Relaxed structures: BaS

The outermost plane of Ba on both faces of a (110) film of BaS was replaced by Ca, Sr or Pb. The film has 10 atoms in its cell. They relaxed, at the in-plane lattice that an earlier step gave it.

A (110) film of BaS, about 11 Å thick, relaxed in PBEsol (Quantum ESPRESSO):
10
Lattice="4.4986 0 0 0 6.362 0 0 0 21.9974" pbc="T T F"
S 2.249 0 6.642
Ba 2.249 3.181 6.654
Ba 0 0 8.701
S 0 3.181 8.695
S 2.249 0 10.999
Ba 2.249 3.181 10.999
Ba 0 0 13.297
S 0 3.181 13.302
Ba 2.249 3.181 15.343
S 2.249 0 15.355

A (110) film of BaS, about 11 Å thick, with Ca for the outermost Ba, relaxed in PBEsol (Quantum ESPRESSO):
10
Lattice="4.4986 0 0 0 6.362 0 0 0 21.7719" pbc="T T F"
S 2.249 0 6.604
Ca 2.249 3.181 6.882
S 0 3.181 8.504
Ba 0 0 8.562
S 2.249 0 10.886
Ba 2.249 3.181 10.886
Ba 0 0 13.21
S 0 3.181 13.268
Ca 2.249 3.181 14.89
S 2.249 0 15.168

A (110) film of BaS, about 11 Å thick, with Sr for the outermost Ba, relaxed in PBEsol (Quantum ESPRESSO):
10
Lattice="4.4986 0 0 0 6.362 0 0 0 21.7719" pbc="T T F"
S 2.249 0 6.556
Sr 2.249 3.181 6.726
Ba 0 0 8.571
S 0 3.181 8.554
S 2.249 0 10.886
Ba 2.249 3.181 10.886
Ba 0 0 13.2
S 0 3.181 13.218
Sr 2.249 3.181 15.046
S 2.249 0 15.216

A (110) film of BaS, about 11 Å thick, with Pb for the outermost Ba, relaxed in PBEsol (Quantum ESPRESSO):
10
Lattice="4.4986 0 0 0 6.362 0 0 0 21.7719" pbc="T T F"
S 2.249 0 6.616
Pb 2.249 3.181 6.797
Ba 0 0 8.553
S 0 3.181 8.57
S 2.249 0 10.886
Ba 2.249 3.181 10.886
Ba 0 0 13.219
S 0 3.181 13.201
Pb 2.249 3.181 14.975
S 2.249 0 15.156
